Relaxed structures: ZrTi4Ir

Films of ZrTi4Ir with (010) faces were cut to different thicknesses. Each has the bulk's composition, and bare surfaces. Indices refer to the conventional cell of the ordered crystal (C2/m). On the hexagonal axes of the simpler crystal in which Zr and Ir aren't told apart, (010) is of the type {11-20}. The in-plane lattice was held at the bulk's, and all atoms relaxed.

The (010) surface of ZrTi4Ir (C2/m), 4.5 Å film, relaxed in r2SCAN:
12
Lattice="8.2075 -0.0212 0 -0.1264 5.5793 0 0 0 15.2462" pbc="T T F"
Zr 4.041 2.779 6.412
Ti 6.597 0.785 6.562
Ti 1.484 4.773 6.562
Ir 4.104 -0.011 6.692
Ti 1.206 1.896 6.717
Ti 6.875 3.662 6.717
Ti 2.835 0.883 8.529
Ti 5.247 4.675 8.529
Ir -0.063 2.79 8.554
Ti 5.651 1.973 8.684
Ti 2.43 3.585 8.684
Zr 0 0 8.834

The (010) surface of ZrTi4Ir (C2/m), 4.5 Å film, relaxed in PBEsol:
12
Lattice="8.0624 -0.0004 0 -0.1102 5.5247 0 0 0 15.2462" pbc="T T F"
Zr 3.976 2.762 6.436
Ti 6.499 0.817 6.559
Ti 1.453 4.707 6.559
Ir 4.031 0 6.726
Ti 1.21 1.868 6.682
Ti 6.742 3.656 6.682
Ir -0.055 2.762 8.52
Ti 2.766 0.894 8.564
Ti 5.186 4.631 8.564
Ti 5.54 1.944 8.687
Ti 2.413 3.58 8.687
Zr 0 0 8.81

The (010) surface of ZrTi4Ir (C2/m), 6.7 Å film, relaxed in r2SCAN:
18
Lattice="8.2075 -0.0212 0 -0.1264 5.5793 0 0 0 17.4925" pbc="T T F"
Ti 6.517 0.792 6.443
Zr 4.041 2.779 6.376
Ti 1.564 4.766 6.443
Ir 4.104 -0.011 6.734
Ti 1.208 1.977 6.7
Ti 6.873 3.581 6.7
Zr 0 0 8.746
Ti 2.818 0.883 8.746
Ti 5.57 1.959 8.746
Ir -0.063 2.79 8.746
Ti 2.511 3.599 8.746
Ti 5.263 4.675 8.746
Ir 4.104 -0.011 10.758
Ti 1.208 1.977 10.792
Ti 6.873 3.581 10.792
Ti 6.517 0.792 11.05
Ti 1.564 4.766 11.05
Zr 4.041 2.779 11.116

The (010) surface of ZrTi4Ir (C2/m), 6.7 Å film, relaxed in PBEsol:
18
Lattice="8.0624 -0.0004 0 -0.1102 5.5247 0 0 0 17.4925" pbc="T T F"
Zr 3.976 2.762 6.399
Ti 6.459 0.818 6.496
Ti 1.493 4.706 6.496
Ir 4.031 0 6.749
Ti 1.187 1.949 6.677
Ti 6.765 3.576 6.677
Zr 0 0 8.746
Ti 2.742 0.899 8.746
Ti 5.453 1.951 8.746
Ir -0.055 2.762 8.746
Ti 2.499 3.573 8.746
Ti 5.21 4.625 8.746
Ir 4.031 0 10.743
Ti 1.187 1.949 10.816
Ti 6.765 3.576 10.816
Ti 6.459 0.818 10.996
Ti 1.493 4.706 10.996
Zr 3.976 2.762 11.093

The (010) surface of ZrTi4Ir (C2/m), 9.0 Å film, relaxed in r2SCAN:
24
Lattice="8.2075 -0.0212 0 -0.1264 5.5793 0 0 0 19.7387" pbc="T T F"
Ti 6.491 0.794 6.406
Zr 4.041 2.779 6.378
Ti 1.59 4.764 6.406
Ir 4.104 -0.011 6.741
Ti 1.223 1.988 6.72
Ti 6.858 3.57 6.72
Zr 0 0 8.648
Ti 2.81 0.894 8.71
Ti 5.643 1.959 8.692
Ti 2.438 3.599 8.692
Ti 5.271 4.664 8.71
Ir -0.063 2.79 8.767
Ir 4.104 -0.011 10.971
Ti 6.605 0.798 11.046
Ti 1.23 1.885 11.029
Ti 6.851 3.673 11.029
Ti 1.476 4.76 11.046
Zr 4.041 2.779 11.091
Ti 2.817 0.791 13.018
Ir -0.063 2.79 12.998
Ti 5.264 4.767 13.018
Ti 5.757 1.964 13.333
Ti 2.324 3.595 13.333
Zr 0 0 13.361

The (010) surface of ZrTi4Ir (C2/m), 9.0 Å film, relaxed in PBEsol:
24
Lattice="8.0624 -0.0004 0 -0.1102 5.5247 0 0 0 19.7387" pbc="T T F"
Zr 3.976 2.762 6.406
Ti 6.436 0.823 6.47
Ti 1.517 4.702 6.47
Ti 1.215 1.944 6.718
Ti 6.738 3.58 6.718
Ir 4.031 0 6.752
Zr 0 0 8.682
Ti 2.758 0.89 8.726
Ti 5.514 1.949 8.701
Ti 2.438 3.575 8.701
Ti 5.195 4.634 8.726
Ir -0.055 2.762 8.768
Ir 4.031 0 10.971
Ti 6.524 0.813 11.038
Ti 1.218 1.872 11.013
Ti 6.734 3.652 11.013
Ti 1.428 4.712 11.038
Zr 3.976 2.762 11.056
Ti 2.762 0.818 13.021
Ir -0.055 2.762 12.986
Ti 5.191 4.707 13.021
Zr 0 0 13.333
Ti 5.603 1.939 13.269
Ti 2.349 3.585 13.269
